Relaxed structures: CoAlSi

One point defect at a time was put into CoAlSi: Co-on-Al antisite; Si vacancy; Al-on-Si antisite. The perfect cell has 24 atoms. Its lattice was held, and the atoms relaxed.

CoAlSi (F-43m), relaxed in PBEsol (our DFT code):
{"group": "F-43m", "cell": {"a": 5.448}, "sites": [["Al", "4d", 0.25, 0.25, 0.75], ["Co", "4a", 0, 0, 0], ["Si", "4c", 0.25, 0.25, 0.25]]}

CoAlSi (F-43m), relaxed in vdW-DF3-opt1 (Quantum ESPRESSO):
{"group": "F-43m", "cell": {"a": 5.46}, "sites": [["Al", "4d", 0.25, 0.25, 0.75], ["Co", "4a", 0, 0, 0], ["Si", "4c", 0.25, 0.25, 0.25]]}

A neutral Co-on-Al antisite in CoAlSi (F-43m), 24-atom cell, relaxed in r2SCAN (our DFT code):
{"group": "F-43m", "cell": {"a": 10.909}, "sites": [["Al", "4c", 0.25, 0.25, 0.25], ["Al", "24f", 0, 0, 0.2553], ["Co", "4d", 0.25, 0.25, 0.75], ["Co", "16e", 0.1242, 0.1242, 0.1242], ["Co", "16e", 0.1313, 0.1313, 0.6313], ["Si", "4a", 0, 0, 0], ["Si", "4b", 0, 0, 0.5], ["Si", "24g", 0.0011, 0.25, 0.25]]}

A neutral Co-on-Al antisite in CoAlSi (F-43m), 24-atom cell, relaxed in PBEsol (our DFT code):
{"group": "F-43m", "cell": {"a": 10.896}, "sites": [["Al", "4c", 0.25, 0.25, 0.25], ["Al", "24f", 0, 0, 0.2551], ["Co", "4d", 0.25, 0.25, 0.75], ["Co", "16e", 0.1242, 0.1242, 0.1242], ["Co", "16e", 0.131, 0.131, 0.631], ["Si", "4a", 0, 0, 0], ["Si", "4b", 0, 0, 0.5], ["Si", "24g", 0.0003, 0.25, 0.25]]}

A neutral Co-on-Al antisite in CoAlSi (F-43m), 24-atom cell, relaxed in vdW-DF3-opt1 (Quantum ESPRESSO):
{"group": "F-43m", "cell": {"a": 10.92}, "sites": [["Al", "4c", 0.25, 0.25, 0.25], ["Al", "24f", 0, 0, 0.2549], ["Co", "4d", 0.25, 0.25, 0.75], ["Co", "16e", 0.1242, 0.1242, 0.1242], ["Co", "16e", 0.1309, 0.1309, 0.6309], ["Si", "4a", 0, 0, 0], ["Si", "4b", 0, 0, 0.5], ["Si", "24g", 0.0003, 0.25, 0.25]]}

A neutral Si vacancy in CoAlSi (F-43m), 24-atom cell, relaxed in r2SCAN (our DFT code):
{"group": "F-43m", "cell": {"a": 10.909}, "sites": [["Al", "4c", 0.25, 0.25, 0.25], ["Al", "4d", 0.25, 0.25, 0.75], ["Al", "24f", 0, 0, 0.2517], ["Co", "16e", 0.1255, 0.1255, 0.6255], ["Co", "16e", 0.1255, 0.1255, 0.1255], ["Si", "4b", 0, 0, 0.5], ["Si", "24g", 0.0003, 0.25, 0.25]]}

A neutral Si vacancy in CoAlSi (F-43m), 24-atom cell, relaxed in PBEsol (our DFT code):
{"group": "F-43m", "cell": {"a": 10.896}, "sites": [["Al", "4c", 0.25, 0.25, 0.25], ["Al", "4d", 0.25, 0.25, 0.75], ["Al", "24f", 0, 0, 0.2501], ["Co", "16e", 0.1253, 0.1253, 0.6253], ["Co", "16e", 0.1262, 0.1262, 0.1262], ["Si", "4b", 0, 0, 0.5], ["Si", "24g", 0.0001, 0.25, 0.75]]}

A neutral Si vacancy in CoAlSi (F-43m), 24-atom cell, relaxed in vdW-DF3-opt1 (Quantum ESPRESSO):
{"group": "F-43m", "cell": {"a": 10.92}, "sites": [["Al", "4c", 0.25, 0.25, 0.25], ["Al", "4d", 0.25, 0.25, 0.75], ["Al", "24f", 0, 0, 0.2487], ["Co", "16e", 0.1251, 0.1251, 0.6251], ["Co", "16e", 0.1269, 0.1269, 0.1269], ["Si", "4b", 0, 0, 0.5], ["Si", "24g", 0.0007, 0.25, 0.75]]}

A neutral Al-on-Si antisite in CoAlSi (F-43m), 24-atom cell, relaxed in r2SCAN (our DFT code):
{"group": "F-43m", "cell": {"a": 10.909}, "sites": [["Al", "4a", 0, 0, 0], ["Al", "4c", 0.25, 0.25, 0.25], ["Al", "4d", 0.25, 0.25, 0.75], ["Al", "24f", 0, 0, 0.2511], ["Co", "16e", 0.125, 0.125, 0.625], ["Co", "16e", 0.1282, 0.1282, 0.1282], ["Si", "4b", 0, 0, 0.5], ["Si", "24g", 0.0021, 0.25, 0.75]]}

A neutral Al-on-Si antisite in CoAlSi (F-43m), 24-atom cell, relaxed in PBEsol (our DFT code):
{"group": "F-43m", "cell": {"a": 10.896}, "sites": [["Al", "4a", 0, 0, 0], ["Al", "4c", 0.25, 0.25, 0.25], ["Al", "4d", 0.25, 0.25, 0.75], ["Al", "24f", 0, 0, 0.251], ["Co", "16e", 0.125, 0.125, 0.625], ["Co", "16e", 0.1281, 0.1281, 0.1281], ["Si", "4b", 0, 0, 0.5], ["Si", "24g", 0.002, 0.25, 0.75]]}

A neutral Al-on-Si antisite in CoAlSi (F-43m), 24-atom cell, relaxed in vdW-DF3-opt1 (Quantum ESPRESSO):
{"group": "F-43m", "cell": {"a": 10.92}, "sites": [["Al", "4a", 0, 0, 0], ["Al", "4c", 0.25, 0.25, 0.25], ["Al", "4d", 0.25, 0.25, 0.75], ["Al", "24f", 0, 0, 0.2509], ["Co", "16e", 0.125, 0.125, 0.625], ["Co", "16e", 0.128, 0.128, 0.128], ["Si", "4b", 0, 0, 0.5], ["Si", "24g", 0.0019, 0.25, 0.75]]}
